Relaxed structures: CuAuO2

In CuAuO2, one O atom in 16 was replaced by N or S. All runs used one cell of 32 atoms, in which the atoms and the lattice relaxed.

CuAuO2 (P63/mmc), spin-polarized, relaxed in HSE06:
{"group": "P6_3/mmc", "cell": {"a": 2.994, "c": 12.08}, "sites": [["Au", "2d", "1/3", "2/3", 0.75], ["Cu", "2a", 0, 0, 0], ["O", "4f", "1/3", "2/3", 0.5824]]}

N substituting for O in CuAuO2 (P63/mmc), 1 in 16, spin-polarized, relaxed in r2SCAN:
{"group": "P3m1", "cell": {"a": 5.966, "c": 12.127}, "sites": [["Au", "1a", 0, 0, 0.2444], ["Au", "1c", "2/3", "1/3", 0.7515], ["Au", "3d", 0.0006, 0.5003, 0.2504], ["Au", "3d", 0.167, 0.3339, 0.75], ["Cu", "1b", "1/3", "2/3", 0.5001], ["Cu", "1b", "1/3", "2/3", 0.9999], ["Cu", "3d", 0.3307, 0.1653, 0.0014], ["Cu", "3d", 0.3326, 0.1663, 0.4997], ["N", "1a", 0, 0, 0.0813], ["O", "1a", 0, 0, 0.4143], ["O", "1c", "2/3", "1/3", 0.5844], ["O", "1c", "2/3", "1/3", 0.9185], ["O", "3d", 0.0003, 0.5001, 0.0843], ["O", "3d", 0.1665, 0.333, 0.5833], ["O", "3d", 0.167, 0.3341, 0.9161], ["O", "3d", 0.5001, 0.0002, 0.4167]]}

N substituting for O in CuAuO2 (P63/mmc), 1 in 16, spin-polarized, relaxed in PBEsol (doubtful):
{"group": "P3m1", "cell": {"a": 5.955, "c": 12.035}, "sites": [["Au", "1a", 0, 0, 0.2425], ["Au", "1c", "2/3", "1/3", 0.7527], ["Au", "3d", 0.0008, 0.5004, 0.2508], ["Au", "3d", 0.1671, 0.3341, 0.7497], ["Cu", "1b", "1/3", "2/3", 0.5002], ["Cu", "1b", "1/3", "2/3", 0.9995], ["Cu", "3d", 0.3299, 0.1649, 0.002], ["Cu", "3d", 0.3321, 0.166, 0.4995], ["N", "1a", 0, 0, 0.0786], ["O", "1a", 0, 0, 0.4119], ["O", "1c", "2/3", "1/3", 0.5857], ["O", "1c", "2/3", "1/3", 0.9208], ["O", "3d", 0.0036, 0.5018, 0.0851], ["O", "3d", 0.1661, 0.3322, 0.5837], ["O", "3d", 0.1691, 0.3381, 0.9154], ["O", "3d", 0.5004, 0.0008, 0.4165]]}

N substituting for O in CuAuO2 (P63/mmc), 1 in 16, spin-polarized, relaxed in HSE06:
{"group": "P3m1", "cell": {"a": 5.978, "c": 12.076}, "sites": [["Au", "1a", 0, 0, 0.2504], ["Au", "1c", "2/3", "1/3", 0.7474], ["Au", "3d", 0.002, 0.501, 0.2493], ["Au", "3d", 0.1675, 0.3351, 0.7509], ["Cu", "1b", "1/3", "2/3", 0.0004], ["Cu", "1b", "1/3", "2/3", 0.5], ["Cu", "3d", 0.3314, 0.1657, 0.0002], ["Cu", "3d", 0.333, 0.1665, 0.5], ["N", "1a", 0, 0, 0.0877], ["O", "1a", 0, 0, 0.4206], ["O", "1c", "2/3", "1/3", 0.5796], ["O", "1c", "2/3", "1/3", 0.9115], ["O", "3d", 0.0041, 0.5021, 0.4153], ["O", "3d", 0.1667, 0.3333, 0.9177], ["O", "3d", 0.1688, 0.3376, 0.5848], ["O", "3d", 0.5, 0, 0.0824]]}

S substituting for O in CuAuO2 (P63/mmc), 1 in 16, spin-polarized, relaxed in r2SCAN:
{"group": "P3m1", "cell": {"a": 6.03, "c": 12.29}, "sites": [["Au", "1a", 0, 0, 0.2701], ["Au", "1c", "2/3", "1/3", 0.7451], ["Au", "3d", 0.1684, 0.3368, 0.7488], ["Au", "3d", 0.5002, 0.0004, 0.25], ["Cu", "1b", "1/3", "2/3", 0.4994], ["Cu", "1b", "1/3", "2/3", 0.9987], ["Cu", "3d", 0.3357, 0.1678, 0.5029], ["Cu", "3d", 0.3479, 0.174, 0.993], ["O", "1a", 0, 0, 0.4318], ["O", "1c", "2/3", "1/3", 0.5811], ["O", "1c", "2/3", "1/3", 0.9085], ["O", "3d", 0.0007, 0.5003, 0.4166], ["O", "3d", 0.1684, 0.3367, 0.9131], ["O", "3d", 0.169, 0.338, 0.5846], ["O", "3d", 0.5005, 0.001, 0.082], ["S", "1a", 0, 0, 0.0926]]}

S substituting for O in CuAuO2 (P63/mmc), 1 in 16, spin-polarized, relaxed in PBEsol (doubtful):
{"group": "P3m1", "cell": {"a": 6.016, "c": 12.183}, "sites": [["Au", "1a", 0, 0, 0.267], ["Au", "1c", "2/3", "1/3", 0.7457], ["Au", "3d", 0.0008, 0.5004, 0.2509], ["Au", "3d", 0.1688, 0.3376, 0.7486], ["Cu", "1b", "1/3", "2/3", 0.4996], ["Cu", "1b", "1/3", "2/3", 0.9993], ["Cu", "3d", 0.3358, 0.1679, 0.5025], ["Cu", "3d", 0.3493, 0.1746, 0.9929], ["O", "1a", 0, 0, 0.4302], ["O", "1c", "2/3", "1/3", 0.5816], ["O", "1c", "2/3", "1/3", 0.9104], ["O", "3d", 0.0009, 0.5005, 0.4163], ["O", "3d", 0.0033, 0.5017, 0.0843], ["O", "3d", 0.1688, 0.3377, 0.5849], ["O", "3d", 0.1702, 0.3403, 0.9126], ["S", "1a", 0, 0, 0.0878]]}

S substituting for O in CuAuO2 (P63/mmc), 1 in 16, spin-polarized, relaxed in HSE06:
{"group": "P3m1", "cell": {"a": 6.049, "c": 12.232}, "sites": [["Au", "1a", 0, 0, 0.274], ["Au", "1c", "2/3", "1/3", 0.7429], ["Au", "3d", 0.001, 0.5005, 0.2489], ["Au", "3d", 0.1692, 0.3384, 0.7494], ["Cu", "1b", "1/3", "2/3", 0.4995], ["Cu", "1b", "1/3", "2/3", 0.9978], ["Cu", "3d", 0.3355, 0.1677, 0.5036], ["Cu", "3d", 0.3479, 0.1739, 0.9926], ["O", "1a", 0, 0, 0.4364], ["O", "1c", "2/3", "1/3", 0.5785], ["O", "1c", "2/3", "1/3", 0.9059], ["O", "3d", 0.0045, 0.5023, 0.416], ["O", "3d", 0.1677, 0.3353, 0.9144], ["O", "3d", 0.1715, 0.3431, 0.5859], ["O", "3d", 0.501, 0.002, 0.0789], ["S", "1a", 0, 0, 0.0959]]}
